Computed properties of Sc4ZrTi3In4 (C2/m)

This crystal was built from ScZrIn (P63/mmc) by replacing 75% of the Zr by Ti in an ordered pattern.

Structure relaxed by r2SCAN in a DFT program. Relaxed separately: PBEsol and the machine-learned potential PET-OMat-S.

Computing times, on virtual CPUs of a shared AMD EPYC server
Method | k-points | One run
r2SCAN | 7×7×7 | 2.4 min on 4 CPUs
PBEsol | 7×7×7 | 2.6 min on 2 CPUs
HISS | 7×7×7 | 3.8 min on 16 CPUs
PET-OMat-S | n/a | under 1 s on 1 CPU
PBEsol+DMFT (w2dynamics) | 8×8×8 | not given
One run is the wall time to compute the 12-atom cell from scratch, at fixed geometry with those k-points, plus any analysis of its bands, orbitals and charges, which differs between methods. DMFT's k-points and times are for primitive cells, which can have fewer atoms, and one run covers its bands and all the iterations of its loop.

r2SCAN tends to overstate a metal's moments. Bulk Sc4ZrTi3In4 was computed with parallel spins. At its relaxed geometry under PBEsol, the lower of two antiparallel starts ends within 15 meV per magnetic atom, so the true order is left open. That test may not hold for r2SCAN, which finds much larger moments.

data_Sc4ZrTi3In4
_symmetry_space_group_name_H-M 'C2/m'
_symmetry_Int_Tables_number 12
_cell_length_a 14.835
_cell_length_b 4.953
_cell_length_c 8.594
_cell_angle_alpha 90
_cell_angle_beta 125.39
_cell_angle_gamma 90
loop_
_atom_site_label
_atom_site_fract_x
_atom_site_fract_y
_atom_site_fract_z
Sc1 0.6334 0 0.2983
Sc2 0.1357 0 0.8042
Ti1 0.2479 0 0.2485
Zr1 0 0.5 0.5
Ti2 0 0 0
In1 0.3819 0 0.0477
In2 0.1198 0 0.4525

Property | Method and value
Formation energy (eV/atom) | r2SCAN gives −0.391, PBEsol gives −0.273, PET-OMat-S gives −0.250
Spin moment per atom (μB) | r2SCAN gives 0.66, PBEsol gives 0.44
Volume per atom (Å³) | r2SCAN gives 21.45, PBEsol gives 20.59, PET-OMat-S gives 21.51
Bulk modulus (GPa) | PBEsol gives 87, PET-OMat-S gives 79

It has no band gap in r2SCAN, and the states at the Fermi level are mainly Ti d and Sc d. Dynamical mean-field theory (PBEsol+DMFT in w2dynamics; U = 3.7 eV and J = 0.57 eV on Ti d) describes the paramagnet at 600 K. Such results depend on U and J. The paramagnet is a bad metal, in which d electrons of Ti scatter too strongly to form quasiparticles, so it has no mass enhancement. It has unscreened d moments of up to 1.3 μB.

At 0 K, r2SCAN finds no imaginary vibration at the zone centre. Its r2SCAN energy of mixing from ScZrIn and ScTiIn in the P63/mmc structure is −4 meV/atom.